Relaxed structures: Sc2In3Ga3N8

In Sc2In3Ga3N8, every Sc atom was replaced by Al, Y or Lu. Each began in the structure of Sc2In3Ga3N8, and the atoms and the lattice relaxed within its symmetry.

Al2In3Ga3N8 (P3m1), relaxed in HSE06:
{"group": "P3m1", "cell": {"a": 3.291, "c": 21.504}, "sites": [["Al", "1a", 0, 0, 0.8635], ["Al", "1c", "2/3", "1/3", 0.7507], ["Ga", "1a", 0, 0, 0.1186], ["Ga", "1a", 0, 0, 0.6346], ["Ga", "1c", "2/3", "1/3", 0.5159], ["In", "1a", 0, 0, 0.3867], ["In", "1c", "2/3", "1/3", 0.2473], ["In", "1c", "2/3", "1/3", 0.9896], ["N", "1a", 0, 0, 0.2083], ["N", "1a", 0, 0, 0.4877], ["N", "1a", 0, 0, 0.7253], ["N", "1a", 0, 0, 0.9502], ["N", "1c", "2/3", "1/3", 0.0905], ["N", "1c", "2/3", "1/3", 0.3469], ["N", "1c", "2/3", "1/3", 0.6065], ["N", "1c", "2/3", "1/3", 0.8379]]}

Y2In3Ga3N8 (P3m1), relaxed in HSE06:
{"group": "P3m1", "cell": {"a": 3.461, "c": 22.43}, "sites": [["Ga", "1a", 0, 0, 0.1334], ["Ga", "1a", 0, 0, 0.613], ["Ga", "1c", "2/3", "1/3", 0.5026], ["In", "1a", 0, 0, 0.3809], ["In", "1c", "2/3", "1/3", 0.012], ["In", "1c", "2/3", "1/3", 0.2517], ["N", "1a", 0, 0, 0.2195], ["N", "1a", 0, 0, 0.4781], ["N", "1a", 0, 0, 0.6985], ["N", "1a", 0, 0, 0.9775], ["N", "1c", "2/3", "1/3", 0.109], ["N", "1c", "2/3", "1/3", 0.3479], ["N", "1c", "2/3", "1/3", 0.5892], ["N", "1c", "2/3", "1/3", 0.8364], ["Y", "1a", 0, 0, 0.8757], ["Y", "1c", "2/3", "1/3", 0.7346]]}

Lu2In3Ga3N8 (P3m1), relaxed in PBEsol:
{"group": "P3m1", "cell": {"a": 3.428, "c": 22.233}, "sites": [["Ga", "1a", 0, 0, 0.1301], ["Ga", "1a", 0, 0, 0.6176], ["Ga", "1c", "2/3", "1/3", 0.5054], ["In", "1a", 0, 0, 0.3824], ["In", "1c", "2/3", "1/3", 0.0072], ["In", "1c", "2/3", "1/3", 0.2508], ["Lu", "1a", 0, 0, 0.8728], ["Lu", "1c", "2/3", "1/3", 0.7379], ["N", "1a", 0, 0, 0.217], ["N", "1a", 0, 0, 0.4805], ["N", "1a", 0, 0, 0.7041], ["N", "1a", 0, 0, 0.9715], ["N", "1c", "2/3", "1/3", 0.1053], ["N", "1c", "2/3", "1/3", 0.3478], ["N", "1c", "2/3", "1/3", 0.593], ["N", "1c", "2/3", "1/3", 0.8365]]}

Lu2In3Ga3N8 (P3m1), relaxed in r2SCAN:
{"group": "P3m1", "cell": {"a": 3.437, "c": 22.284}, "sites": [["Ga", "1a", 0, 0, 0.1305], ["Ga", "1a", 0, 0, 0.6172], ["Ga", "1c", "2/3", "1/3", 0.5054], ["In", "1a", 0, 0, 0.3823], ["In", "1c", "2/3", "1/3", 0.0077], ["In", "1c", "2/3", "1/3", 0.2508], ["Lu", "1a", 0, 0, 0.8729], ["Lu", "1c", "2/3", "1/3", 0.7374], ["N", "1a", 0, 0, 0.2172], ["N", "1a", 0, 0, 0.4805], ["N", "1a", 0, 0, 0.7034], ["N", "1a", 0, 0, 0.972], ["N", "1c", "2/3", "1/3", 0.1058], ["N", "1c", "2/3", "1/3", 0.3478], ["N", "1c", "2/3", "1/3", 0.5927], ["N", "1c", "2/3", "1/3", 0.8363]]}

Lu2In3Ga3N8 (P3m1), held on the lattice of Sc2In3Ga3N8, relaxed in HSE06:
{"group": "P3m1", "cell": {"a": 3.397, "c": 21.825}, "sites": [["Ga", "1a", 0, 0, 0.1306], ["Ga", "1a", 0, 0, 0.6158], ["Ga", "1c", "2/3", "1/3", 0.5043], ["In", "1a", 0, 0, 0.3818], ["In", "1c", "2/3", "1/3", 0.0083], ["In", "1c", "2/3", "1/3", 0.2508], ["Lu", "1a", 0, 0, 0.8736], ["Lu", "1c", "2/3", "1/3", 0.7368], ["N", "1a", 0, 0, 0.218], ["N", "1a", 0, 0, 0.4801], ["N", "1a", 0, 0, 0.7027], ["N", "1a", 0, 0, 0.9736], ["N", "1c", "2/3", "1/3", 0.1066], ["N", "1c", "2/3", "1/3", 0.3481], ["N", "1c", "2/3", "1/3", 0.5922], ["N", "1c", "2/3", "1/3", 0.8367]]}

Lu2In3Ga3N8 (P3m1), held on the lattice of Sc2In3Ga3N8, relaxed in PBEsol:
{"group": "P3m1", "cell": {"a": 3.392, "c": 21.828}, "sites": [["Ga", "1a", 0, 0, 0.1296], ["Ga", "1a", 0, 0, 0.617], ["Ga", "1c", "2/3", "1/3", 0.505], ["In", "1a", 0, 0, 0.3824], ["In", "1c", "2/3", "1/3", 0.0072], ["In", "1c", "2/3", "1/3", 0.2507], ["Lu", "1a", 0, 0, 0.8728], ["Lu", "1c", "2/3", "1/3", 0.7377], ["N", "1a", 0, 0, 0.2171], ["N", "1a", 0, 0, 0.481], ["N", "1a", 0, 0, 0.704], ["N", "1a", 0, 0, 0.9719], ["N", "1c", "2/3", "1/3", 0.1057], ["N", "1c", "2/3", "1/3", 0.348], ["N", "1c", "2/3", "1/3", 0.5933], ["N", "1c", "2/3", "1/3", 0.8365]]}

Lu2In3Ga3N8 (P3m1), held on the lattice of Sc2In3Ga3N8, relaxed in r2SCAN:
{"group": "P3m1", "cell": {"a": 3.4, "c": 21.894}, "sites": [["Ga", "1a", 0, 0, 0.1301], ["Ga", "1a", 0, 0, 0.6167], ["Ga", "1c", "2/3", "1/3", 0.505], ["In", "1a", 0, 0, 0.3824], ["In", "1c", "2/3", "1/3", 0.0076], ["In", "1c", "2/3", "1/3", 0.2507], ["Lu", "1a", 0, 0, 0.873], ["Lu", "1c", "2/3", "1/3", 0.7372], ["N", "1a", 0, 0, 0.2173], ["N", "1a", 0, 0, 0.4809], ["N", "1a", 0, 0, 0.7034], ["N", "1a", 0, 0, 0.9723], ["N", "1c", "2/3", "1/3", 0.1061], ["N", "1c", "2/3", "1/3", 0.3481], ["N", "1c", "2/3", "1/3", 0.5929], ["N", "1c", "2/3", "1/3", 0.8364]]}
